Monoclinic Fe5Pt2Ni3 from first principles

The starting structure is that of NiFe (P4/mmm), with 2/5 of the Ni replaced by Pt in one ordered arrangement.

The geometry is from PBEsol (VASP, 450 eV cutoff) under symmetry constraints. Single-point runs followed with r2SCAN (VASP). Values from the machine-learned potential PET-OMat-S follow a separate relaxation.

Computing times, on virtual CPUs of a shared server
Method | k-points | Work | Runs | Total CPU time
PBEsol (VASP) | 5×12×4 | 4 cells of 10 atoms, relaxed | 23 | 4.8 h
r2SCAN (VASP) | 5×12×4 | 4 cells of 10 atoms, fixed geometry | 10 | 6.1 h
PET-OMat-S | n/a | 4 cells of 10 atoms, relaxed, some with phonons and elastic constants | 81 | 0.5 min
This crystal was computed as one of a series. A total includes any relaxation, mostly from another method's geometry, and further runs for band edges, spin states, other properties or references, whose cells and meshes can differ.

The density of states is a broadened average over interpolated bands, and can be 20% or more from the value at the Fermi level itself. The spins were started parallel, and another order may lie lower. The k-mesh alone can make changes of about 3% in the density of states, so its trend here is hardly resolved.

Property | PBEsol | PET-OMat-S | r2SCAN
Formation energy (eV/atom) | −0.087 | −0.111 | n/a
Spin moment per atom (μB) | 1.59 | n/a | 1.73
Volume per atom (Å³) | 11.91 | 12.42 | n/a
Bulk modulus (GPa) | n/a | 173 | n/a
Density of states at E_F (states/eV per atom) | 0.66 | n/a | 0.59

It has no band gap in PBEsol, and the states at the Fermi level are mainly Fe d and Ni d. The force field EAM has no result, as it relaxes the crystal to another structure.

At 0 K, PET-OMat-S finds no imaginary vibration in a supercell of 80 atoms.

data_Fe5Pt2Ni3
_symmetry_space_group_name_H-M 'P2/m'
_symmetry_Int_Tables_number 10
_cell_length_a 6.26
_cell_length_b 2.587
_cell_length_c 7.638
_cell_angle_alpha 90
_cell_angle_beta 105.65
_cell_angle_gamma 90
loop_
_atom_site_label
_atom_site_fract_x
_atom_site_fract_y
_atom_site_fract_z
Fe1 0 0 0
Fe2 0.3919 0 0.2119
Fe3 0.1976 0 0.587
Ni1 0.1048 0.5 0.304
Ni2 0.5 0.5 0.5
Pt1 0.7065 0.5 0.1084